Relaxed structures: Ta3NbRu4

Hydrostatic pressure was applied to Ta3NbRu4. The atoms and the lattice relaxed at each pressure.

Ta3NbRu4 (I4/mmm), at 4 GPa, relaxed in PBE (VASP):
{"group": "I4/mmm", "cell": {"a": 4.311, "c": 13.594}, "sites": [["Nb", "2a", 0, 0, 0], ["Ru", "8g", 0, 0.5, 0.1322], ["Ta", "2b", 0, 0, 0.5], ["Ta", "4e", 0, 0, 0.2503]]}

Ta3NbRu4 (I4/mmm), at 8 GPa, relaxed in PBE (VASP):
{"group": "I4/mmm", "cell": {"a": 4.291, "c": 13.516}, "sites": [["Nb", "2a", 0, 0, 0], ["Ru", "8g", 0, 0.5, 0.1317], ["Ta", "2b", 0, 0, 0.5], ["Ta", "4e", 0, 0, 0.2502]]}

Ta3NbRu4 (I4/mmm), at 12 GPa, relaxed in PBE (VASP):
{"group": "I4/mmm", "cell": {"a": 4.273, "c": 13.444}, "sites": [["Nb", "2a", 0, 0, 0], ["Ru", "8g", 0, 0.5, 0.1313], ["Ta", "2b", 0, 0, 0.5], ["Ta", "4e", 0, 0, 0.2502]]}

Ta3NbRu4 (I4/mmm), at 16 GPa, relaxed in PBE (VASP):
{"group": "I4/mmm", "cell": {"a": 4.255, "c": 13.378}, "sites": [["Nb", "2a", 0, 0, 0], ["Ru", "8g", 0, 0.5, 0.1309], ["Ta", "2b", 0, 0, 0.5], ["Ta", "4e", 0, 0, 0.2502]]}
